Relaxed structures: MgCdAlGa3O8

In MgCdAlGa3O8, every Al atom was replaced by Sc or In. Each began in the structure of MgCdAlGa3O8, and the atoms and the lattice relaxed within its symmetry.

MgCdScGa3O8 (R3m), held on the lattice of MgCdAlGa3O8, relaxed in PBEsol (VASP):
{"group": "R3m", "cell": {"a": 6.0, "c": 14.51}, "sites": [["Cd", "3a", 0, 0, 0.7475], ["Ga", "9b", 0.1673, 0.3347, 0.958], ["Mg", "3a", 0, 0, 0.5031], ["O", "3a", 0, 0, 0.365], ["O", "3a", 0, 0, 0.8911], ["O", "9b", 0.0219, 0.511, 0.8827], ["O", "9b", 0.1873, 0.3745, 0.6983], ["Sc", "3a", 0, 0, 0.1264]]}
